Hexagonal ScMg2GaO5 from first principles

This crystal was built from ScZn2GaO5 (P63/mmc; itself made from Zn2InGaO5 by substitution) by replacing Zn by Mg.

We optimised the atoms and lattice with plane-wave PBEsol in VASP, keeping the symmetry. We then ran the hybrid HSEsol (VASP) and r2SCAN (VASP) on the result. For comparison we relaxed it with the machine-learned potential SevenNet-0.

Computing times, on virtual CPUs of a shared Intel Xeon server
Method | k-points | One run
PBEsol (VASP) | 7×7×1 | 2.4 min on 1 CPU
r2SCAN (VASP) | 7×7×1 | 24 min on 2 CPUs
HSEsol (VASP) | 4×4×1 | 6.5 min on 4 CPUs
SevenNet-0 | n/a | under 1 s on 1 CPU
One run is the wall time to compute the 18-atom cell from scratch, at fixed geometry with those k-points, plus any analysis of its bands, orbitals and charges, which differs between methods.

Property | Method and value
Band gap (eV) | PBEsol gives 2.85, HSEsol gives 4.41, r2SCAN gives 3.45
Formation energy (eV/atom) | PBEsol gives −2.782, SevenNet-0 gives −2.722
Volume per atom (Å³) | PBEsol gives 11.41, SevenNet-0 gives 11.74
Mean static permittivity | PBEsol gives 13.7
Bulk modulus (GPa) | SevenNet-0 gives 141
Harmonic-mean electron mass (m_e) | PBEsol gives 0.446
Harmonic-mean hole mass (m_e) | PBEsol gives 1.29
Mean electronic permittivity | PBEsol gives 3.73
Highest TO phonon at Γ (cm⁻¹) | PBEsol gives 689, SevenNet-0 gives 651

In PBEsol the gap is direct; the valence edge is mainly O p.

At 0 K, PBEsol finds no imaginary vibration at the zone centre.

data_ScMg2GaO5
_symmetry_space_group_name_H-M 'P63/mmc'
_symmetry_Int_Tables_number 194
_cell_length_a 3.295
_cell_length_b 3.295
_cell_length_c 21.831
_cell_angle_alpha 90
_cell_angle_beta 90
_cell_angle_gamma 120
loop_
_atom_site_label
_atom_site_fract_x
_atom_site_fract_y
_atom_site_fract_z
O1 0.6667 0.3333 0.0463
O2 0 0 0.1608
O3 0.6667 0.3333 0.25
Sc1 0 0 0
Mg1 0.6667 0.3333 0.1362
Ga1 0 0 0.25

Mg has 5 O at 1.96 to 2.48 Å; Sc has 6 O at 2.15 Å; Ga has 5 O at 1.90 to 1.95 Å.